Computed properties of Na2Mg2CS (Pmm2)

This crystal was built from K2Zn2CTe (Pmm2; itself made from KZnAs by substitution) by replacing K by Na, then replacing Zn by Mg, then replacing Te by S.

Method
VASP relaxed the cell in PBEsol, with PBE PAW potentials (C, Na_pv, Mg, S), a 520 eV cutoff, Gaussian smearing of 0.1 eV. A copy was also relaxed with the machine-learned potential PET-OMAD-S.

Computing times, on virtual CPUs of a shared server
Method | k-points | One run
PBEsol (VASP) | 9×8×5 | 73 s on 1 CPU
PET-OMAD-S | n/a | under 1 s on 1 CPU
One run is the wall time to compute the 6-atom cell from scratch, at fixed geometry with those k-points, plus any analysis of its bands, orbitals and charges, which differs between methods.

A machine-learned potential finds that this structure, once disturbed, distorts and gains at least 85 meV per atom. The density of states is a broadened average over interpolated bands, and can be 20% or more from the value at the Fermi level itself. The formation energy's elemental references include diamond-cubic C and the S8 molecule.

Properties
Property | Method and value
Formation energy (eV/atom) | PBEsol gives −0.056, PET-OMAD-S gives −0.067
Volume per atom (Å³) | PBEsol gives 20.55, PET-OMAD-S gives 20.53
Density of states at E_F (states/eV per atom) | PBEsol gives 0.07

It has no band gap in PBEsol, and the states at the Fermi level are mainly C p. Local-orbital PBE+D3 in the program CP2K has no result, as it failed a test of convergence.

Stability
At 0 K, PET-OMAD-S finds it unstable, with imaginary vibration at the zone centre (down to 107i cm⁻¹).

Structure
The crystal is orthorhombic (Pmm2). Its primitive cell in JSON:
{"lattice_angstrom": [[3.9985, 0.0, 0.0], [0.0, 4.5618, 0.0], [0.0, 0.0, 6.7607]], "species": ["C", "Na", "Na", "Mg", "Mg", "S"], "fractional": [[0.5, 0.5, 0.3051], [0.5, 0.0, 0.0676], [0.0, 0.0, 0.4951], [0.0, 0.5, 0.1979], [0.5, 0.5, 0.6127], [0.0, 0.5, 0.8216]]}